Relaxed structures: K2S2O5

Biaxial strain was applied to K2S2O5 in the (001) plane. Positive strain is tensile. The atoms and the rest of the lattice relaxed, so that the only stress is the imposed one.

K2S2O5 (P21/m), relaxed in SOGGA (VASP):
{"group": "P2_1/m", "cell": {"a": 7.014, "b": 6.124, "c": 7.546, "beta": 101.93}, "sites": [["K", "2e", 0.144, 0.75, 0.1726], ["K", "2e", 0.287, 0.25, 0.571], ["O", "2e", 0.1448, 0.75, 0.5401], ["O", "4f", 0.1352, 0.5494, 0.8211], ["O", "4f", 0.4271, 0.0489, 0.2758], ["S", "2e", 0.1992, 0.75, 0.7404], ["S", "2e", 0.4714, 0.25, 0.1772]]}

K2S2O5 (P21/m), -0.75% biaxial strain in the (001) plane, relaxed in HSE06 (our DFT code):
{"group": "P2_1/m", "cell": {"a": 6.941, "b": 6.148, "c": 7.781, "beta": 100.64}, "sites": [["K", "2e", 0.1485, 0.75, 0.1722], ["K", "2e", 0.2867, 0.25, 0.5671], ["O", "2e", 0.1456, 0.75, 0.5473], ["O", "4f", 0.1331, 0.5521, 0.8171], ["O", "4f", 0.4312, 0.0512, 0.2784], ["S", "2e", 0.1966, 0.75, 0.7386], ["S", "2e", 0.4792, 0.25, 0.1847]]}

K2S2O5 (P21/m), -0.75% biaxial strain in the (001) plane, relaxed in PBEsol (our DFT code):
{"group": "P2_1/m", "cell": {"a": 6.961, "b": 6.089, "c": 7.619, "beta": 101.39}, "sites": [["K", "2e", 0.1454, 0.75, 0.1713], ["K", "2e", 0.2859, 0.25, 0.57], ["O", "2e", 0.1426, 0.75, 0.5417], ["O", "4f", 0.1337, 0.5479, 0.821], ["O", "4f", 0.4265, 0.0473, 0.2787], ["S", "2e", 0.1974, 0.75, 0.7399], ["S", "2e", 0.4716, 0.25, 0.1808]]}

K2S2O5 (P21/m), -0.75% biaxial strain in the (001) plane, relaxed in r2SCAN (our DFT code):
{"group": "P2_1/m", "cell": {"a": 6.936, "b": 6.11, "c": 7.56, "beta": 102.06}, "sites": [["K", "2e", 0.1431, 0.75, 0.1688], ["K", "2e", 0.285, 0.25, 0.5679], ["O", "2e", 0.1479, 0.75, 0.539], ["O", "4f", 0.133, 0.5498, 0.8171], ["O", "4f", 0.4253, 0.0491, 0.2742], ["S", "2e", 0.1986, 0.75, 0.7383], ["S", "2e", 0.4701, 0.25, 0.1763]]}

K2S2O5 (P21/m), -1.5% biaxial strain in the (001) plane, relaxed in HSE06 (our DFT code):
{"group": "P2_1/m", "cell": {"a": 6.889, "b": 6.102, "c": 7.872, "beta": 100.26}, "sites": [["K", "2e", 0.1494, 0.75, 0.1686], ["K", "2e", 0.2853, 0.25, 0.5653], ["O", "2e", 0.1451, 0.75, 0.5505], ["O", "4f", 0.1324, 0.5506, 0.8173], ["O", "4f", 0.4305, 0.0498, 0.2799], ["S", "2e", 0.196, 0.75, 0.7392], ["S", "2e", 0.4787, 0.25, 0.1869]]}

K2S2O5 (P21/m), -1.5% biaxial strain in the (001) plane, relaxed in PBEsol (our DFT code):
{"group": "P2_1/m", "cell": {"a": 6.908, "b": 6.043, "c": 7.686, "beta": 101.02}, "sites": [["K", "2e", 0.146, 0.75, 0.1686], ["K", "2e", 0.2847, 0.25, 0.5683], ["O", "2e", 0.1428, 0.75, 0.5439], ["O", "4f", 0.1332, 0.5465, 0.8208], ["O", "4f", 0.4257, 0.0459, 0.2802], ["S", "2e", 0.1971, 0.75, 0.74], ["S", "2e", 0.4712, 0.25, 0.1828]]}

K2S2O5 (P21/m), -1.5% biaxial strain in the (001) plane, relaxed in r2SCAN (our DFT code):
{"group": "P2_1/m", "cell": {"a": 6.884, "b": 6.064, "c": 7.614, "beta": 101.69}, "sites": [["K", "2e", 0.1436, 0.75, 0.1666], ["K", "2e", 0.284, 0.25, 0.5663], ["O", "2e", 0.1483, 0.75, 0.5405], ["O", "4f", 0.1324, 0.5484, 0.8166], ["O", "4f", 0.4244, 0.0477, 0.2756], ["S", "2e", 0.1984, 0.75, 0.738], ["S", "2e", 0.4697, 0.25, 0.1782]]}

K2S2O5 (P21/m), -2.25% biaxial strain in the (001) plane, relaxed in HSE06 (our DFT code):
{"group": "P2_1/m", "cell": {"a": 6.836, "b": 6.055, "c": 8.0, "beta": 99.75}, "sites": [["K", "2e", 0.1512, 0.75, 0.1631], ["K", "2e", 0.2836, 0.25, 0.5634], ["O", "2e", 0.1439, 0.75, 0.5551], ["O", "4f", 0.1315, 0.5491, 0.8179], ["O", "4f", 0.4301, 0.0482, 0.2823], ["S", "2e", 0.195, 0.75, 0.7402], ["S", "2e", 0.4784, 0.25, 0.1903]]}

K2S2O5 (P21/m), -2.25% biaxial strain in the (001) plane, relaxed in PBEsol (our DFT code):
{"group": "P2_1/m", "cell": {"a": 6.855, "b": 5.997, "c": 7.787, "beta": 100.54}, "sites": [["K", "2e", 0.1473, 0.75, 0.1643], ["K", "2e", 0.2832, 0.25, 0.5665], ["O", "2e", 0.1422, 0.75, 0.5473], ["O", "4f", 0.1326, 0.545, 0.8208], ["O", "4f", 0.4252, 0.0443, 0.2824], ["S", "2e", 0.1965, 0.75, 0.7404], ["S", "2e", 0.4708, 0.25, 0.1859]]}

K2S2O5 (P21/m), -2.25% biaxial strain in the (001) plane, relaxed in r2SCAN (our DFT code):
{"group": "P2_1/m", "cell": {"a": 6.831, "b": 6.018, "c": 7.686, "beta": 101.23}, "sites": [["K", "2e", 0.1446, 0.75, 0.1633], ["K", "2e", 0.2828, 0.25, 0.5648], ["O", "2e", 0.1485, 0.75, 0.5424], ["O", "4f", 0.1316, 0.547, 0.8161], ["O", "4f", 0.4238, 0.0462, 0.2775], ["S", "2e", 0.1978, 0.75, 0.7376], ["S", "2e", 0.4696, 0.25, 0.1808]]}

K2S2O5 (P21/m), -2.25% biaxial strain in the (001) plane, relaxed in SOGGA (VASP):
{"group": "P2_1/m", "cell": {"a": 6.857, "b": 5.986, "c": 7.739, "beta": 100.91}, "sites": [["K", "2e", 0.1456, 0.75, 0.1649], ["K", "2e", 0.2835, 0.25, 0.566], ["O", "2e", 0.1449, 0.75, 0.5466], ["O", "4f", 0.1341, 0.545, 0.821], ["O", "4f", 0.4248, 0.0445, 0.2804], ["S", "2e", 0.1985, 0.75, 0.7409], ["S", "2e", 0.4696, 0.25, 0.1833]]}

K2S2O5 (P21/m), -2.25% biaxial strain in the (001) plane, other dimensions held, relaxed in HSE06 (our DFT code):
{"group": "P2_1/m", "cell": {"a": 6.837, "b": 6.055, "c": 7.713, "beta": 100.68}, "sites": [["K", "2e", 0.1465, 0.75, 0.1688], ["K", "2e", 0.2856, 0.25, 0.5659], ["O", "2e", 0.1471, 0.75, 0.5472], ["O", "4f", 0.1341, 0.5492, 0.8191], ["O", "4f", 0.4271, 0.0485, 0.2773], ["S", "2e", 0.1983, 0.75, 0.7401], ["S", "2e", 0.4749, 0.25, 0.1821]]}

K2S2O5 (P21/m), -2.25% biaxial strain in the (001) plane, other dimensions held, relaxed in PBEsol (our DFT code):
{"group": "P2_1/m", "cell": {"a": 6.856, "b": 5.997, "c": 7.561, "beta": 101.42}, "sites": [["K", "2e", 0.1434, 0.75, 0.1682], ["K", "2e", 0.2848, 0.25, 0.5684], ["O", "2e", 0.1447, 0.75, 0.5417], ["O", "4f", 0.1352, 0.545, 0.8228], ["O", "4f", 0.4229, 0.0445, 0.278], ["S", "2e", 0.1995, 0.75, 0.7413], ["S", "2e", 0.4676, 0.25, 0.1785]]}

K2S2O5 (P21/m), -2.25% biaxial strain in the (001) plane, other dimensions held, relaxed in r2SCAN (our DFT code):
{"group": "P2_1/m", "cell": {"a": 6.832, "b": 6.018, "c": 7.51, "beta": 102.1}, "sites": [["K", "2e", 0.141, 0.75, 0.1648], ["K", "2e", 0.2841, 0.25, 0.5656], ["O", "2e", 0.1508, 0.75, 0.5379], ["O", "4f", 0.1333, 0.547, 0.8172], ["O", "4f", 0.4218, 0.0463, 0.273], ["S", "2e", 0.2003, 0.75, 0.7383], ["S", "2e", 0.4667, 0.25, 0.174]]}
